Crystal record: Ni2Fe2CoPd2 (Pm)

This crystal was modelled from Mn2Fe2Co3 (R3m; itself made from Fe by substitution) by replacing Mn by Ni, then replacing 66.7% of the Co by Pd in an ordered pattern.

Our DFT code relaxed the cell in PBEsol, with our DFT code's soft PAW datasets, plane waves to 420 eV, Gaussian smearing of 0.1 eV. That geometry also served for the hybrid HSE06 (our DFT code). A copy was also relaxed with the machine-learned potential SevenNet-l3i5.

Computing times, on virtual CPUs of a shared AMD EPYC server
Method | k-points | One run
PBEsol (our DFT code) | 13×8×2 | 2.1 min on 6 CPUs
r2SCAN (VASP) | 13×8×2 | not given
TM (VASP) | 13×8×2 | not given
HSE06 (our DFT code) | 12×8×2 | 14 min on 16 CPUs
SevenNet-l3i5 | n/a | under 1 s on 1 CPU
PBEsol+DMFT (w2dynamics) | 14×8×2 | not given
One run is the wall time to compute the 14-atom cell from scratch, at fixed geometry with those k-points, plus any analysis of its bands, orbitals and charges, which differs between methods. DMFT's k-points and times are for primitive cells, which can have fewer atoms, and one run covers its bands and all the iterations of its loop.

HSE06 tends to make a metal's bands too wide and its moments too large, so a GGA is often nearer to measurement. The spins were started parallel, and another order may lie lower.

The crystal is monoclinic (Pm). Its primitive cell in POSCAR format:
Ni2Fe2CoPd2
1.0
1.297 -2.2464 0
3.8644 2.2311 0.0321
1.3797 0.7966 14.6034
Ni Fe Co Pd
4 4 2 4
Direct
0 0.0142 0.005
0.5 0.5041 0.0054
0.5 0.7923 0.1401
0 0.2925 0.1404
0.5 0.6334 0.575
0 0.1305 0.574
0 0.5769 0.2739
0.5 0.076 0.2741
0.5 0.2276 0.8731
0.5 0.908 0.7081
0 0.7388 0.8608
0 0.3986 0.7214
0.5 0.3536 0.4244
0 0.8537 0.4244

Formation energy (eV/atom): PBEsol gives 0.071, SevenNet-l3i5 gives 0.069
Spin moment per atom (μB): PBEsol gives 1.31, HSE06 gives 1.53
Volume per atom (Å³): PBEsol gives 12.06, SevenNet-l3i5 gives 12.39
Bulk modulus (GPa): SevenNet-l3i5 gives 186

It has no band gap in PBEsol, and the states at the Fermi level are mainly Ni d, Fe d and Co d. It has none in HSE06 either. Dynamical mean-field theory (PBEsol+DMFT in w2dynamics; U = 7.3 eV and J = 0.88 eV on Co d; U = 6.6 eV and J = 0.82 eV on Fe d; U = 8.5 eV and J = 0.93 eV on Ni d; U = 5.1 eV and J = 0.7 eV on Pd d) describes the paramagnet at 600 K. Such results depend on U and J. The paramagnet is a bad metal, in which d electrons of Fe scatter too strongly to form quasiparticles, so it has no mass enhancement. It has unscreened d moments of up to 2.4 μB.

At 0 K, SevenNet-l3i5 finds no imaginary vibration at the zone centre. In PBEsol it is unstable against its elements.